Cs4ClF3 (Pm-3m)

This crystal was built from CsF (Fm-3m) by replacing 25% of the F by Cl in an ordered pattern.

Method
Structure relaxed by PBEsol in the program VASP. Also run on that structure: the hybrid HSE06@PBE (GPAW) and r2SCAN (VASP). Relaxed separately: the machine-learned potential PET-OMAD-S.

Computing times, on virtual CPUs of a shared Intel Xeon server
Method | k-points | One run
PBEsol (VASP) | 5×5×5 | not given
r2SCAN (VASP) | 5×5×5 | not given
HSE06@PBE (GPAW) | 3×3×3 | 64 s on 4 CPUs
PET-OMAD-S | n/a | under 1 s on 1 CPU
One run is the wall time to compute the 8-atom cell from scratch, at fixed geometry with those k-points, plus any analysis of its bands, orbitals and charges, which differs between methods.

A machine-learned potential finds that this structure, once disturbed, distorts and gains at least 14 meV per atom.

Properties
Property | Method and value
Band gap (eV) | PBEsol gives 4.92, HSE06@PBE gives 6.68, r2SCAN gives 5.67
Formation energy (eV/atom) | PBEsol gives −2.424
Volume per atom (Å³) | PBEsol gives 31.26, PET-OMAD-S gives 31.16
Bulk modulus (GPa) | PBEsol gives 20, PET-OMAD-S gives 22
Harmonic-mean electron mass (m_e) | PBEsol gives 0.424, r2SCAN gives 0.435
Harmonic-mean hole mass (m_e) | PBEsol gives 1.78, r2SCAN gives 1.62

In PBEsol the gap is direct in this ordered cell; the valence edge is mainly F p and Cl p; the conduction edge is mainly Cs s. Local-orbital LDA in the program CP2K disagrees on the harmonic-mean electron mass, giving 2.191 m_e.

Stability
At 0 K, PBEsol finds a vibration that is very soft or unstable.

Structure
data_Cs4ClF3
_symmetry_space_group_name_H-M 'Pm-3m'
_symmetry_Int_Tables_number 221
_cell_length_a 6.3
_cell_length_b 6.3
_cell_length_c 6.3
_cell_angle_alpha 90
_cell_angle_beta 90
_cell_angle_gamma 90
loop_
_atom_site_label
_atom_site_fract_x
_atom_site_fract_y
_atom_site_fract_z
Cl1 0.5 0.5 0.5
F1 0 0 0.5
Cs1 0 0 0
Cs2 0 0.5 0.5